Relaxed structures: HfZrO4

The crystal structure of HfZrO4 was changed from Pmmn to Cmmm or P21/c. The composition was held, and the atoms and the lattice relaxed within each structure's symmetry.

HfZrO4 (Pmmn), relaxed in PBEsol (GPAW):
{"group": "Pmmn", "origin": 2, "cell": {"a": 3.573, "b": 3.573, "c": 10.306}, "sites": [["Hf", "2a", 0.25, 0.25, 0.1248], ["O", "2b", 0.25, 0.75, 0.0229], ["O", "2b", 0.25, 0.75, 0.2728], ["O", "2b", 0.25, 0.75, 0.5234], ["O", "2b", 0.25, 0.75, 0.7735], ["Zr", "2a", 0.25, 0.25, 0.6251]]}
